Relaxed structures: Co3NiSi8

One point defect at a time was put into Co3NiSi8: Si vacancy (next to 2 Co and 2 Ni); Co vacancy (site 1 of 2); O interstitial. The perfect cell has 24 atoms. Its lattice was held, and the atoms relaxed.

A neutral Co vacancy (site 1 of 2) in Co3NiSi8 (Cmmm), 24-atom cell, relaxed in PBEsol:
{"group": "Immm", "cell": {"a": 7.514, "b": 7.538, "c": 10.644}, "sites": [["Co", "2b", 0, 0.5, 0.5], ["Co", "8k", 0.25, 0.25, 0.25], ["Ni", "2c", 0, 0, 0.5], ["Ni", "2d", 0, 0.5, 0], ["Si", "8l", 0, 0.2413, 0.1228], ["Si", "8l", 0, 0.2524, 0.3743], ["Si", "8m", 0.2489, 0, 0.1237], ["Si", "8m", 0.2496, 0, 0.3727]]}

A neutral O interstitial in Co3NiSi8 (Cmmm), 24-atom cell, relaxed in PBEsol:
{"group": "Imm2", "cell": {"a": 7.514, "b": 10.644, "c": 7.538}, "sites": [["Co", "2a", 0, 0, 0.9866], ["Co", "2b", 0, 0.5, 0.443], ["Co", "8e", 0.2466, 0.2604, 0.7444], ["Ni", "2a", 0, 0, 0.4969], ["Ni", "2b", 0, 0.5, 0.0467], ["O", "2b", 0, 0.5, 0.6894], ["Si", "4d", 0, 0.1181, 0.2379], ["Si", "4d", 0, 0.1276, 0.7465], ["Si", "4d", 0, 0.3491, 0.2533], ["Si", "4d", 0, 0.3617, 0.7912], ["Si", "8e", 0.247, 0.1275, 0.5058], ["Si", "8e", 0.2495, 0.1262, 0.9849]]}
